Relaxed structures: Cu2GaAl3

One point defect at a time was put into Cu2GaAl3: Al vacancy (site 2 of 3); Al vacancy (site 3 of 3). The perfect cell has 48 atoms. Its lattice was held, and the atoms relaxed.

Cu2GaAl3 (P-4m2), relaxed in PBEsol:
{"group": "P-4m2", "cell": {"a": 4.05, "c": 5.701}, "sites": [["Al", "1b", 0.5, 0.5, 0], ["Al", "1c", 0.5, 0.5, 0.5], ["Al", "1d", 0, 0, 0.5], ["Cu", "2g", 0, 0.5, 0.2511], ["Ga", "1a", 0, 0, 0]]}

Cu2GaAl3 (P-4m2), relaxed in r2SCAN+SOC:
{"group": "P-4m2", "cell": {"a": 4.056, "c": 5.71}, "sites": [["Al", "1b", 0.5, 0.5, 0], ["Al", "1c", 0.5, 0.5, 0.5], ["Al", "1d", 0, 0, 0.5], ["Cu", "2g", 0, 0.5, 0.2513], ["Ga", "1a", 0, 0, 0]]}

A neutral Al vacancy (site 2 of 3) in Cu2GaAl3 (P-4m2), 48-atom cell, relaxed in r2SCAN:
{"group": "I-42m", "cell": {"a": 11.47, "c": 11.427}, "sites": [["Al", "2a", 0, 0, 0], ["Al", "4c", 0, 0.5, 0], ["Al", "4d", 0, 0.5, 0.25], ["Al", "4e", 0, 0, 0.2498], ["Al", "8f", 0, 0.2501, 0], ["Al", "8g", 0, 0.2489, 0.5], ["Al", "8i", 0.2484, 0.2484, 0.5008], ["Al", "8i", 0.2494, 0.2494, 0.7495], ["Cu", "8i", 0.1249, 0.1249, 0.3754], ["Cu", "8i", 0.1259, 0.1259, 0.8765], ["Cu", "16j", 0.1242, 0.3742, 0.1252], ["Ga", "16j", 0.0005, 0.2481, 0.7481]]}

A neutral Al vacancy (site 2 of 3) in Cu2GaAl3 (P-4m2), 48-atom cell, relaxed in PBEsol:
{"group": "I-42m", "cell": {"a": 11.455, "c": 11.402}, "sites": [["Al", "2a", 0, 0, 0], ["Al", "4c", 0, 0.5, 0], ["Al", "4d", 0, 0.5, 0.25], ["Al", "4e", 0, 0, 0.2512], ["Al", "8f", 0, 0.2501, 0], ["Al", "8g", 0, 0.2478, 0.5], ["Al", "8i", 0.2486, 0.2486, 0.5005], ["Al", "8i", 0.2494, 0.2494, 0.7495], ["Cu", "8i", 0.1248, 0.1248, 0.3754], ["Cu", "8i", 0.1257, 0.1257, 0.8762], ["Cu", "16j", 0.1244, 0.3744, 0.1251], ["Ga", "16j", 0.0004, 0.2484, 0.7484]]}

A neutral Al vacancy (site 2 of 3) in Cu2GaAl3 (P-4m2), 48-atom cell, relaxed in r2SCAN+SOC:
{"group": "I-42m", "cell": {"a": 11.473, "c": 11.421}, "sites": [["Al", "2a", 0, 0, 0], ["Al", "4c", 0, 0.5, 0], ["Al", "4d", 0, 0.5, 0.25], ["Al", "4e", 0, 0, 0.2499], ["Al", "8f", 0, 0.2501, 0], ["Al", "8g", 0, 0.249, 0.5], ["Al", "8i", 0.2484, 0.2484, 0.5008], ["Al", "8i", 0.2493, 0.2493, 0.7495], ["Cu", "8i", 0.1249, 0.1249, 0.3754], ["Cu", "8i", 0.1259, 0.1259, 0.8765], ["Cu", "16j", 0.1242, 0.3742, 0.1252], ["Ga", "16j", 0.0006, 0.2481, 0.7481]]}

A neutral Al vacancy (site 3 of 3) in Cu2GaAl3 (P-4m2), 48-atom cell, relaxed in r2SCAN:
{"group": "I-42m", "cell": {"a": 11.47, "c": 11.427}, "sites": [["Al", "2a", 0, 0, 0], ["Al", "4c", 0, 0.5, 0], ["Al", "8f", 0, 0.25, 0], ["Al", "8g", 0, 0.2489, 0.5], ["Al", "8i", 0.248, 0.248, 0.4999], ["Al", "16j", 0.0004, 0.2482, 0.2514], ["Cu", "8i", 0.1248, 0.1248, 0.6249], ["Cu", "8i", 0.1258, 0.1258, 0.1233], ["Cu", "16j", 0.1242, 0.3744, 0.8749], ["Ga", "4d", 0, 0.5, 0.25], ["Ga", "4e", 0, 0, 0.2525], ["Ga", "8i", 0.2486, 0.2486, 0.2514]]}

A neutral Al vacancy (site 3 of 3) in Cu2GaAl3 (P-4m2), 48-atom cell, relaxed in PBEsol:
{"group": "I-42m", "cell": {"a": 11.455, "c": 11.402}, "sites": [["Al", "2a", 0, 0, 0], ["Al", "4c", 0, 0.5, 0], ["Al", "8f", 0, 0.25, 0], ["Al", "8g", 0, 0.2477, 0.5], ["Al", "8i", 0.2483, 0.2483, 0.5001], ["Al", "16j", 0.0003, 0.2485, 0.2511], ["Cu", "8i", 0.1248, 0.1248, 0.6251], ["Cu", "8i", 0.1256, 0.1256, 0.1236], ["Cu", "16j", 0.1244, 0.3746, 0.875], ["Ga", "4d", 0, 0.5, 0.25], ["Ga", "4e", 0, 0, 0.2536], ["Ga", "8i", 0.2487, 0.2487, 0.2513]]}

A neutral Al vacancy (site 3 of 3) in Cu2GaAl3 (P-4m2), 48-atom cell, relaxed in r2SCAN+SOC:
{"group": "I-42m", "cell": {"a": 11.473, "c": 11.421}, "sites": [["Al", "2a", 0, 0, 0], ["Al", "4c", 0, 0.5, 0], ["Al", "8f", 0, 0.25, 0], ["Al", "8g", 0, 0.2489, 0.5], ["Al", "8i", 0.248, 0.248, 0.4998], ["Al", "16j", 0.0005, 0.2482, 0.2514], ["Cu", "8i", 0.1249, 0.1249, 0.6249], ["Cu", "8i", 0.1258, 0.1258, 0.1234], ["Cu", "16j", 0.1242, 0.3743, 0.8748], ["Ga", "4d", 0, 0.5, 0.25], ["Ga", "4e", 0, 0, 0.2525], ["Ga", "8i", 0.2486, 0.2486, 0.2514]]}
